Relaxed structures: VNbCN

Biaxial strain was applied to VNbCN in the (0001) plane. Positive strain is tensile. The atoms and the rest of the lattice relaxed, so that the only stress is the imposed one.

VNbCN (R3m), relaxed in r2SCAN (VASP):
{"group": "R3m", "cell": {"a": 3.052, "c": 14.883}, "sites": [["C", "3a", 0, 0, 0.2565], ["N", "3a", 0, 0, 0.7479], ["Nb", "3a", 0, 0, 0.5043], ["V", "3a", 0, 0, 0.9914]]}

VNbCN (R3m), -0.8% biaxial strain in the (0001) plane, relaxed in r2SCAN (VASP):
{"group": "R3m", "cell": {"a": 3.028, "c": 14.965}, "sites": [["C", "3a", 0, 0, 0.2567], ["N", "3a", 0, 0, 0.7477], ["Nb", "3a", 0, 0, 0.5042], ["V", "3a", 0, 0, 0.9914]]}

VNbCN (R3m), -0.8% biaxial strain in the (0001) plane, relaxed in PBE (VASP):
{"group": "R3m", "cell": {"a": 3.035, "c": 14.994}, "sites": [["C", "3a", 0, 0, 0.2566], ["N", "3a", 0, 0, 0.7477], ["Nb", "3a", 0, 0, 0.5041], ["V", "3a", 0, 0, 0.9916]]}

VNbCN (R3m), -1.6% biaxial strain in the (0001) plane, relaxed in r2SCAN (VASP):
{"group": "R3m", "cell": {"a": 3.003, "c": 15.051}, "sites": [["C", "3a", 0, 0, 0.2569], ["N", "3a", 0, 0, 0.7474], ["Nb", "3a", 0, 0, 0.5042], ["V", "3a", 0, 0, 0.9915]]}

VNbCN (R3m), -1.6% biaxial strain in the (0001) plane, relaxed in PBE (VASP):
{"group": "R3m", "cell": {"a": 3.01, "c": 15.082}, "sites": [["C", "3a", 0, 0, 0.7432], ["N", "3a", 0, 0, 0.2525], ["Nb", "3a", 0, 0, 0.4959], ["V", "3a", 0, 0, 0.0083]]}

VNbCN (R3m), -2.4% biaxial strain in the (0001) plane, relaxed in r2SCAN (VASP):
{"group": "R3m", "cell": {"a": 2.979, "c": 15.139}, "sites": [["C", "3a", 0, 0, 0.7428], ["N", "3a", 0, 0, 0.2529], ["Nb", "3a", 0, 0, 0.4959], ["V", "3a", 0, 0, 0.0084]]}

VNbCN (R3m), -2.4% biaxial strain in the (0001) plane, relaxed in PBE (VASP):
{"group": "R3m", "cell": {"a": 2.986, "c": 15.173}, "sites": [["C", "3a", 0, 0, 0.2569], ["N", "3a", 0, 0, 0.7472], ["Nb", "3a", 0, 0, 0.5041], ["V", "3a", 0, 0, 0.9918]]}

VNbCN (R3m), -2.4% biaxial strain in the (0001) plane, other dimensions held, relaxed in r2SCAN (VASP):
{"group": "R3m", "cell": {"a": 2.979, "c": 14.882}, "sites": [["C", "3a", 0, 0, 0.7429], ["N", "3a", 0, 0, 0.2533], ["Nb", "3a", 0, 0, 0.4959], ["V", "3a", 0, 0, 0.0079]]}

VNbCN (R3m), -2.4% biaxial strain in the (0001) plane, other dimensions held, relaxed in PBE (VASP):
{"group": "R3m", "cell": {"a": 2.986, "c": 14.909}, "sites": [["C", "3a", 0, 0, 0.2569], ["N", "3a", 0, 0, 0.7468], ["Nb", "3a", 0, 0, 0.5039], ["V", "3a", 0, 0, 0.9923]]}
